Relaxed structures: Ba3SSe2

One point defect at a time was put into Ba3SSe2: Se vacancy; S-on-Se antisite. The perfect cell has 24 atoms. Its lattice was held, and the atoms relaxed.

Ba3SSe2 (P-3m1), relaxed in PBEsol+D3(BJ) (SIESTA):
{"group": "P-3m1", "cell": {"a": 4.537, "c": 11.113}, "sites": [["Ba", "1a", 0, 0, 0], ["Ba", "2d", "1/3", "2/3", 0.3408], ["S", "1b", 0, 0, 0.5], ["Se", "2d", "1/3", "2/3", 0.8297]]}

A neutral Se vacancy in Ba3SSe2 (P-3m1), 24-atom cell, spin-polarized, relaxed in r2SCAN (VASP):
{"group": "P3m1", "cell": {"a": 9.289, "c": 11.384}, "sites": [["Ba", "1a", 0, 0, 0.0001], ["Ba", "1b", "1/3", "2/3", 0.3405], ["Ba", "1c", "2/3", "1/3", 0.6589], ["Ba", "3d", 0.1634, 0.3269, 0.6552], ["Ba", "3d", 0.3334, 0.1667, 0.3405], ["Ba", "3d", 0.5032, 0.0064, 0.004], ["S", "1a", 0, 0, 0.5016], ["S", "3d", 0.0021, 0.501, 0.5019], ["Se", "1c", "2/3", "1/3", 0.1697], ["Se", "3d", 0.1673, 0.3347, 0.1685], ["Se", "3d", 0.3336, 0.1668, 0.8298]]}

A neutral Se vacancy in Ba3SSe2 (P-3m1), 24-atom cell, spin-polarized, relaxed in PBEsol (GPAW):
{"group": "P3m1", "cell": {"a": 9.179, "c": 11.251}, "sites": [["Ba", "1a", 0, 0, 0.3407], ["Ba", "1b", "1/3", "2/3", 0.6587], ["Ba", "1c", "2/3", "1/3", 0.0002], ["Ba", "3d", 0.0001, 0.5001, 0.3405], ["Ba", "3d", 0.1699, 0.3397, 0.004], ["Ba", "3d", 0.34, 0.17, 0.655], ["S", "1c", "2/3", "1/3", 0.5015], ["S", "3d", 0.1657, 0.3314, 0.502], ["Se", "1b", "1/3", "2/3", 0.1694], ["Se", "3d", 0.0002, 0.5001, 0.8298], ["Se", "3d", 0.3319, 0.1659, 0.1686]]}

A neutral Se vacancy in Ba3SSe2 (P-3m1), 24-atom cell, spin-polarized, relaxed in PBEsol+D3(BJ) (SIESTA) (doubtful):
{"group": "P3m1", "cell": {"a": 9.074, "c": 11.113}, "sites": [["Ba", "1a", 0, 0, 0.9996], ["Ba", "1b", "1/3", "2/3", 0.3408], ["Ba", "1c", "2/3", "1/3", 0.6593], ["Ba", "3d", 0.0017, 0.5009, 0.9993], ["Ba", "3d", 0.1674, 0.3349, 0.6595], ["Ba", "3d", 0.3335, 0.1667, 0.3408], ["S", "1a", 0, 0, 0.5046], ["S", "3d", 0.0012, 0.5006, 0.5011], ["Se", "1c", "2/3", "1/3", 0.1665], ["Se", "3d", 0.167, 0.3339, 0.1696], ["Se", "3d", 0.3336, 0.1668, 0.8296]]}

A neutral S-on-Se antisite in Ba3SSe2 (P-3m1), 24-atom cell, relaxed in r2SCAN (VASP):
{"group": "P3m1", "cell": {"a": 9.289, "c": 11.384}, "sites": [["Ba", "1a", 0, 0, 0.3404], ["Ba", "1b", "1/3", "2/3", 0.6592], ["Ba", "1c", "2/3", "1/3", 0.0004], ["Ba", "3d", 0.1646, 0.3292, 0.9975], ["Ba", "3d", 0.3292, 0.1646, 0.6621], ["Ba", "3d", 0.5, 0.0001, 0.3405], ["S", "1a", 0, 0, 0.8297], ["S", "1c", "2/3", "1/3", 0.5017], ["S", "3d", 0.1664, 0.3328, 0.5006], ["Se", "1b", "1/3", "2/3", 0.1681], ["Se", "3d", 0, 0.5, 0.8298], ["Se", "3d", 0.3329, 0.1664, 0.1697]]}

A neutral S-on-Se antisite in Ba3SSe2 (P-3m1), 24-atom cell, relaxed in PBEsol (GPAW):
{"group": "P3m1", "cell": {"a": 9.179, "c": 11.251}, "sites": [["Ba", "1a", 0, 0, 0.0004], ["Ba", "1b", "1/3", "2/3", 0.3405], ["Ba", "1c", "2/3", "1/3", 0.6591], ["Ba", "3d", 0.0043, 0.5021, 0.9974], ["Ba", "3d", 0.1688, 0.3375, 0.662], ["Ba", "3d", 0.3333, 0.1666, 0.3406], ["S", "1a", 0, 0, 0.5019], ["S", "1b", "1/3", "2/3", 0.8297], ["S", "3d", 0.0005, 0.5002, 0.5005], ["Se", "1c", "2/3", "1/3", 0.1679], ["Se", "3d", 0.1669, 0.3337, 0.1698], ["Se", "3d", 0.3333, 0.1667, 0.8298]]}

A neutral S-on-Se antisite in Ba3SSe2 (P-3m1), 24-atom cell, relaxed in PBEsol+D3(BJ) (SIESTA):
{"group": "P3m1", "cell": {"a": 9.074, "c": 11.113}, "sites": [["Ba", "1a", 0, 0, 0.3406], ["Ba", "1b", "1/3", "2/3", 0.659], ["Ba", "1c", "2/3", "1/3", 0.0004], ["Ba", "3d", 0.1645, 0.329, 0.9974], ["Ba", "3d", 0.3291, 0.1645, 0.6618], ["Ba", "3d", 0.5, 0, 0.3408], ["S", "1a", 0, 0, 0.8297], ["S", "1c", "2/3", "1/3", 0.5023], ["S", "3d", 0.1665, 0.3329, 0.5004], ["Se", "1b", "1/3", "2/3", 0.1677], ["Se", "3d", 0, 0.5, 0.8297], ["Se", "3d", 0.333, 0.1665, 0.1699]]}
